Tetragonal GdTeF from first principles

This crystal was built from GdSF (P4/nmm) by replacing S by Te.

Method
Structure relaxed by PBEsol in our DFT code. Also run on that structure: r2SCAN+SOC (VASP). Relaxed separately: the hybrid HSE06 (our DFT code).

Computing times, on virtual CPUs of a shared AMD EPYC server
Method | k-points | One run
PBEsol (our DFT code) | 7×7×4 | 36 s on 1 CPU
r2SCAN (our DFT code) | 7×7×4 | 47 s on 1 CPU
r2SCAN+SOC (VASP) | 7×7×4 | not given
B3LYP (VASP) | 4×4×2 | not given
HSE06 (our DFT code) | 4×4×3 | 76 s on 2 CPUs
One run is the wall time to compute the 6-atom cell from scratch, at fixed geometry with those k-points, plus any analysis of its bands, orbitals and charges, which differs between methods. Semilocal runs correct the energies, forces and stresses of HSE06 (our DFT code) for a coarse k-mesh, and a single run's time leaves them out.

PBEsol: Without U the 4f levels lie too near the Fermi level. HSE06: An open 4f shell can settle in one of several states, which need not be the lowest. r2SCAN+SOC: Without U the 4f levels lie too near the Fermi level; the spins' axis needn't be the easy one; such a functional's orbital moments tend to be too small, by 30 to 50% in metallic Fe and Co and several times over in CoO; the orbital moments and any gap depend on which of an open shell's states the run finds, which needn't be the lowest. The HSE06 k-mesh is coarse, which can put its gap about 0.05 eV off. Bulk GdTeF was computed with parallel spins. At its relaxed geometry under PBEsol, the lower of two antiparallel starts ends within 15 meV per magnetic atom, so the true order is left open.

Structure
The crystal is tetragonal (P4/nmm). Its primitive cell in extended XYZ format, in Å:
6
Lattice="4.0532 0 0 0 4.0532 0 0 0 7.4712" pbc="T T T"
F 0 0 0
F 2.027 2.027 0
Te 2.027 0 4.777
Te 0 2.027 2.695
Gd 2.027 0 1.465
Gd 0 2.027 6.006

Stability
At 0 K, PBEsol finds no imaginary vibration at the zone centre.

Properties
Property | Method and value
Band gap (eV) | PBEsol gives 0.11, HSE06 gives 0.91, r2SCAN+SOC gives 0.26
Formation energy (eV/atom) | PBEsol gives −2.594, HSE06 gives −2.720
Spin moment per atom (μB) | PBEsol gives 2.33, HSE06 gives 2.33, r2SCAN+SOC gives 2.33
Volume per atom (Å³) | PBEsol gives 20.46, HSE06 gives 21.20

The PBEsol gap is so narrow that the bands may be crossed or inverted. The hybrid B3LYP in the program VASP disagrees on the band gap, giving 1.36 eV.